Relaxed structures: Ga4P3N

One point defect at a time was put into Ga4P3N: P-on-Ga antisite; N vacancy; F interstitial. The perfect cell has 32 atoms. Its lattice was held, and the atoms relaxed.

A neutral P-on-Ga antisite in Ga4P3N (P-43m), 32-atom cell, relaxed in PBE (VASP):
{"group": "R3m", "cell": {"a": 14.906, "c": 9.128}, "sites": [["Ga", "9b", 0.0742, 0.1485, 0.665], ["Ga", "9b", 0.1671, 0.3342, 0.3125], ["Ga", "9b", 0.1833, 0.0916, 0.3488], ["Ga", "18c", 0.0166, 0.2566, 0.0065], ["N", "3a", 0, 0, 0.6981], ["N", "9b", 0.0008, 0.5004, 0.7523], ["P", "3a", 0, 0, 0.019], ["P", "9b", 0.0846, 0.1692, 0.4105], ["P", "9b", 0.1618, 0.0809, 0.094], ["P", "18c", 0.0032, 0.2508, 0.749]]}

A neutral N vacancy in Ga4P3N (P-43m), 32-atom cell, relaxed in PBE (VASP):
{"group": "I-43m", "cell": {"a": 10.54}, "sites": [["Ga", "8c", 0.1264, 0.1264, 0.8736], ["Ga", "24g", 0.1125, 0.1125, 0.3869], ["N", "6b", 0, 0, 0.5], ["P", "24g", 0.0018, 0.2524, 0.2524]]}

A neutral F interstitial in Ga4P3N (P-43m), 32-atom cell, relaxed in PBE (VASP):
{"group": "I-42m", "cell": {"a": 10.54, "c": 10.54}, "sites": [["F", "2b", 0, 0, 0.5], ["Ga", "8i", 0.1124, 0.1124, 0.8628], ["Ga", "8i", 0.1135, 0.1135, 0.3694], ["Ga", "16j", 0.1105, 0.385, 0.137], ["N", "4d", 0, 0.5, 0.25], ["N", "4e", 0, 0, 0.2471], ["P", "8f", 0, 0.2478, 0], ["P", "8g", 0, 0.2607, 0.5], ["P", "8i", 0.2496, 0.2496, 0.7498]]}
